Crystal record: Pb2CdSnSe4 (P2/m)

The starting structure is a calculated one from the Alexandria database (agm004857779).

How was it computed?
r2SCAN: meta-GGA DFT (VASP), gave the structure
PBEsol: plane-wave DFT (VASP), relaxed for itself
MACE-MPA-0: machine-learned potential, relaxed for itself
SOGGA: plane-wave DFT (VASP), relaxed for itself

Computing times, on virtual CPUs of a shared Intel Xeon server
Method | k-points | One run
r2SCAN (VASP) | 4×6×4 | not given
r2SCAN (GPAW) | 4×6×4 | 2.4 min on 6 CPUs
PBEsol (VASP) | 4×6×4 | not given
SOGGA (VASP) | 4×6×4 | not given
MS2 (VASP) | 4×6×4 | not given
HSE06 (VASP) | 2×4×2 | not given
MACE-MPA-0 | n/a | under 1 s on 1 CPU
One run is the wall time to compute the 8-atom cell from scratch, at fixed geometry with those k-points, plus any analysis of its bands, orbitals and charges, which differs between methods. Semilocal runs correct the energies, forces and stresses of HSE06 (VASP) for a coarse k-mesh, and a single run's time leaves them out.

SOGGA is a GGA for solids, which keeps the gradient expansion to second order.

Where are the atoms?
The crystal is monoclinic, P2/m (No. 10), with a = 7.348 Å, b = 4.248 Å, c = 7.395 Å, β = 109.5°. Its sites are Se 2m (0.236, 0, 0.731), 2n (0.248, 1/2, 0.263); Cd 1f (0, 1/2, 1/2); Sn 1g (1/2, 0, 1/2); Pb 1a (0, 0, 0), 1e (1/2, 1/2, 0). Cd has 6 Se at 2.91 to 2.92 Å; Sn has 6 Se at 2.98 Å; Pb has 6 Se at 3.04 to 3.11 Å.

What does the calculation predict?
Method | Formation energy (eV/atom) | Volume per atom (Å³) | Bulk modulus (GPa)
r2SCAN | −0.589 | 27.21 | n/a
PBEsol | −0.486 | 26.30 | n/a
MACE-MPA-0 | −0.510 | 27.76 | 46
SOGGA | −0.469 | 25.89 | n/a

It has no band gap in r2SCAN. It has none in HSE06 either. The hybrid r2SCANh in the program VASP has no result, as it ends with partly filled bands, in which exact exchange at long range can trap a run.

What is known of its stability?
At 0 K, MACE-MPA-0 finds no imaginary vibration in a supercell of 16 atoms.